Computed properties of Cu21SiGe2 (Immm)

This crystal was modelled from Cu7Si (Fm-3m) by replacing 66.7% of the Si by Ge in an ordered pattern.

We optimised the atoms and lattice with plane-wave r2SCAN in our DFT code, keeping the symmetry. For comparison we relaxed it with the hybrid HSE06 (our DFT code), PBEsol (our DFT code) and the machine-learned potential PET-MAD-S 1.6.

Computing times, on virtual CPUs of a shared AMD EPYC server
Method | k-points | One run
r2SCAN (our DFT code) | 6×6×6 | 2.9 min on 2 CPUs
r2SCAN (GPAW) | 6×6×6 | not given
PBEsol (our DFT code) | 6×6×6 | 2.6 min on 2 CPUs
HSE06 (our DFT code) | 6×6×6 | 3.5 min on 16 CPUs
PET-MAD-S 1.6 | n/a | under 1 s on 1 CPU
One run is the wall time to compute the 24-atom cell from scratch, at fixed geometry with those k-points, plus any analysis of its bands, orbitals and charges, which differs between methods.

HSE06 tends to make a metal's bands too wide and its moments too large, so a GGA is often nearer to measurement. The density of states is a broadened average over interpolated bands, and can be 20% or more from the value at the Fermi level itself.

Orthorhombic, Immm (No. 71), with a = 5.099 Å, b = 7.228 Å, c = 15.295 Å
Ge 4j (1/2, 0, 0.1661)
Si 2d (0, 1/2, 0)
Cu 4i (0, 0, 0.3328), 2a (0, 0, 0), 4j (0, 1/2, 0.1648), 2b (1/2, 0, 0), 8k (1/4, 1/4, 1/4), 16o (0.248, 0.254, 0.0822), 4i (0, 0, 0.1659), 2c (0, 0, 1/2)

Property | r2SCAN | HSE06 | PBEsol | PET-MAD-S 1.6
Formation energy (eV/atom) | −0.005 | −0.025 | −0.032 | 0.012
Volume per atom (Å³) | 11.75 | 12.19 | 11.62 | 11.82
Bulk modulus (GPa) | n/a | n/a | 163 | 132
Density of states within 0.4 eV of E_F (states/eV per atom) | 0.27 | 0.21 | 0.29 | n/a
Shear modulus (GPa) | n/a | n/a | 54 | 50
Debye temperature from elasticity (K) | n/a | n/a | 361 | 350

It has no band gap in r2SCAN. It has none in HSE06 either.

At 0 K, PBEsol finds no imaginary vibration at the zone centre.